Relaxed structures: NiTeO2

One point defect at a time was put into NiTeO2: O vacancy (site 2 of 8); O vacancy (site 7 of 8); Ni vacancy (site 4 of 4). The perfect cell has 32 atoms. Its lattice was held, and the atoms relaxed.

NiTeO2 (P1), spin-polarized, relaxed in PBEsol:
32
Lattice="-4.8148 -2.0074 -5.2343 4.9562 3.1924 -5.6068 7.9338 -4.3237 -0.449" pbc="T T T"
O 4.763 -2.722 -9.712
Ni 4.088 -3.715 -8.201
Ni 0.582 0.828 -7.957
Te 6.883 -1.757 -7.629
Te 2.458 -1.975 -7.422
O 5.402 -2.898 -6.989
O 0.974 -3.113 -6.781
O 1.893 1.649 -6.743
O 3.727 -4.727 -6.527
O 4.646 0.035 -6.488
O 0.22 -0.183 -6.283
Ni 8.255 -1.149 -5.736
Ni 2.911 -6.13 -5.568
Ni 3.83 -1.368 -5.53
Ni -0.597 -1.587 -5.326
Te 5.048 -4.107 -5.151
Te 5.967 0.655 -5.113
Te 0.622 -4.326 -4.946
Te 1.54 0.436 -4.908
O 8.051 -2.666 -4.603
O 3.626 -2.885 -4.397
O 4.544 1.877 -4.359
O 4.233 -5.695 -4.31
O 5.152 -0.933 -4.272
O -0.802 -3.104 -4.192
O 0.725 -1.152 -4.067
Ni 4.478 -1.926 -2.761
Ni 0.051 -2.146 -2.556
Te 6.354 -4.73 -2.226
Te 2.845 -0.188 -1.984
O 1.364 -1.329 -1.343
O 4.116 -2.937 -1.087

A neutral O vacancy (site 7 of 8) in NiTeO2 (P1), 32-atom cell, spin-polarized, relaxed in PBEsol:
31
Lattice="-4.8148 -2.0074 -5.2343 4.9562 3.1924 -5.6068 7.9338 -4.3237 -0.449" pbc="T T T"
O 4.807 -2.734 -9.694
Ni 4.109 -3.704 -8.181
Ni 0.633 0.843 -7.935
Te 6.911 -1.747 -7.598
Te 2.45 -1.964 -7.445
O 5.419 -2.884 -6.971
O 0.978 -3.118 -6.777
O 1.946 1.614 -6.724
O 3.73 -4.704 -6.512
O 4.608 0.051 -6.523
O 0.108 -0.154 -6.316
Ni 8.343 -1.224 -5.732
Ni 2.898 -6.103 -5.562
Ni 3.787 -1.337 -5.527
Ni -0.583 -1.548 -5.252
Te 5.895 0.698 -5.171
Te 5.047 -4.08 -5.134
Te 0.723 -4.403 -4.974
Te 1.29 0.124 -4.749
O 8.051 -2.679 -4.542
O 3.608 -2.855 -4.386
O 4.23 -5.678 -4.301
O 5.137 -0.896 -4.289
O 4.531 1.907 -4.339
O -0.669 -3.045 -4.162
Ni 0.069 -2.057 -2.751
Ni 4.488 -1.921 -2.761
Te 6.351 -4.765 -2.24
Te 2.858 -0.165 -1.988
O 1.324 -1.325 -1.5
O 4.151 -2.963 -1.068

A neutral Ni vacancy (site 4 of 4) in NiTeO2 (P1), 32-atom cell, spin-polarized, relaxed in PBEsol:
31
Lattice="-4.8148 -2.0074 -5.2343 4.9562 3.1924 -5.6068 7.9338 -4.3237 -0.449" pbc="T T T"
Ni 7.945 -2.982 -11.102
O 4.767 -2.67 -9.742
O -0.062 -0.146 -9.517
Ni 4.099 -3.688 -8.199
Ni 0.709 0.757 -7.887
Te 6.919 -1.807 -7.652
Te 2.443 -1.926 -7.466
Te 3.823 2.043 -7.198
O 5.414 -2.904 -6.966
O 0.937 -3.04 -6.861
O 2.011 1.548 -6.636
O 3.71 -4.699 -6.486
O 4.522 0.233 -6.462
O 0.148 -0.154 -6.241
Ni 8.34 -1.173 -5.818
Ni 3.724 -1.207 -5.524
Ni -0.701 -1.566 -5.351
Te 4.992 -4.026 -5.124
Te 6.148 0.613 -5.132
Te 0.538 -4.252 -5.013
Te 1.424 0.339 -4.793
O 8.047 -2.589 -4.599
O -1.029 -3.203 -4.526
O 3.551 -2.758 -4.478
O 5.181 -0.932 -4.373
O 4.104 -5.479 -4.152
O 0.457 -1.096 -3.955
Ni 4.452 -1.866 -2.836
Te 2.793 -0.178 -2.007
O 4.312 -3.081 -1.274
O 1.345 -1.235 -1.243
